Relaxed structures: Re3B

Biaxial strain was applied to Re3B in the (001) plane. Positive strain is tensile. The atoms and the rest of the lattice relaxed, so that the only stress is the imposed one.

Re3B (Cmcm), unstable to distortion according to a learned potential, relaxed in r2SCAN (VASP):
{"group": "Cmcm", "cell": {"a": 2.901, "b": 9.351, "c": 7.282}, "sites": [["B", "4c", 0, 0.2542, 0.25], ["Re", "4c", 0, 0.4248, 0.75], ["Re", "8f", 0, 0.1333, 0.5643]]}

Re3B (Cmcm), unstable to distortion according to a learned potential, relaxed in LDA (VASP):
{"group": "Cmcm", "cell": {"a": 2.875, "b": 9.313, "c": 7.258}, "sites": [["B", "4c", 0, 0.2543, 0.75], ["Re", "4c", 0, 0.4248, 0.25], ["Re", "8f", 0, 0.1329, 0.0647]]}

Re3B (Cmcm), -0.75% biaxial strain in the (001) plane, relaxed in r2SCAN (VASP):
{"group": "Cmcm", "cell": {"a": 2.879, "b": 9.282, "c": 7.341}, "sites": [["B", "4c", 0, 0.2558, 0.75], ["Re", "4c", 0, 0.4241, 0.25], ["Re", "8f", 0, 0.1329, 0.065]]}

Re3B (Cmcm), -0.75% biaxial strain in the (001) plane, relaxed in LDA (VASP):
{"group": "Cmcm", "cell": {"a": 2.854, "b": 9.243, "c": 7.318}, "sites": [["B", "4c", 0, 0.2559, 0.25], ["Re", "4c", 0, 0.4242, 0.75], ["Re", "8f", 0, 0.1326, 0.5653]]}

Re3B (Cmcm), -1.5% biaxial strain in the (001) plane, relaxed in r2SCAN (VASP):
{"group": "Cmcm", "cell": {"a": 2.857, "b": 9.211, "c": 7.403}, "sites": [["B", "4c", 0, 0.2575, 0.25], ["Re", "4c", 0, 0.4235, 0.75], ["Re", "8f", 0, 0.1326, 0.5656]]}

Re3B (Cmcm), -1.5% biaxial strain in the (001) plane, relaxed in LDA (VASP):
{"group": "Cmcm", "cell": {"a": 2.832, "b": 9.174, "c": 7.38}, "sites": [["B", "4c", 0, 0.2577, 0.75], ["Re", "4c", 0, 0.4235, 0.25], ["Re", "8f", 0, 0.1323, 0.0659]]}

Re3B (Cmcm), -2.25% biaxial strain in the (001) plane, relaxed in r2SCAN (VASP):
{"group": "Cmcm", "cell": {"a": 2.835, "b": 9.141, "c": 7.469}, "sites": [["B", "4c", 0, 0.2594, 0.75], ["Re", "4c", 0, 0.4229, 0.25], ["Re", "8f", 0, 0.1323, 0.0661]]}

Re3B (Cmcm), -2.25% biaxial strain in the (001) plane, relaxed in LDA (VASP):
{"group": "Cmcm", "cell": {"a": 2.81, "b": 9.104, "c": 7.445}, "sites": [["B", "4c", 0, 0.2595, 0.75], ["Re", "4c", 0, 0.4228, 0.25], ["Re", "8f", 0, 0.1321, 0.0664]]}

Re3B (Cmcm), -2.25% biaxial strain in the (001) plane, other dimensions held, relaxed in r2SCAN (VASP):
{"group": "Cmcm", "cell": {"a": 2.835, "b": 9.141, "c": 7.282}, "sites": [["B", "4c", 0, 0.2563, 0.75], ["Re", "4c", 0, 0.4245, 0.25], ["Re", "8f", 0, 0.1331, 0.0645]]}

Re3B (Cmcm), -2.25% biaxial strain in the (001) plane, other dimensions held, relaxed in LDA (VASP):
{"group": "Cmcm", "cell": {"a": 2.81, "b": 9.104, "c": 7.258}, "sites": [["B", "4c", 0, 0.2564, 0.75], ["Re", "4c", 0, 0.4245, 0.25], ["Re", "8f", 0, 0.1328, 0.0648]]}
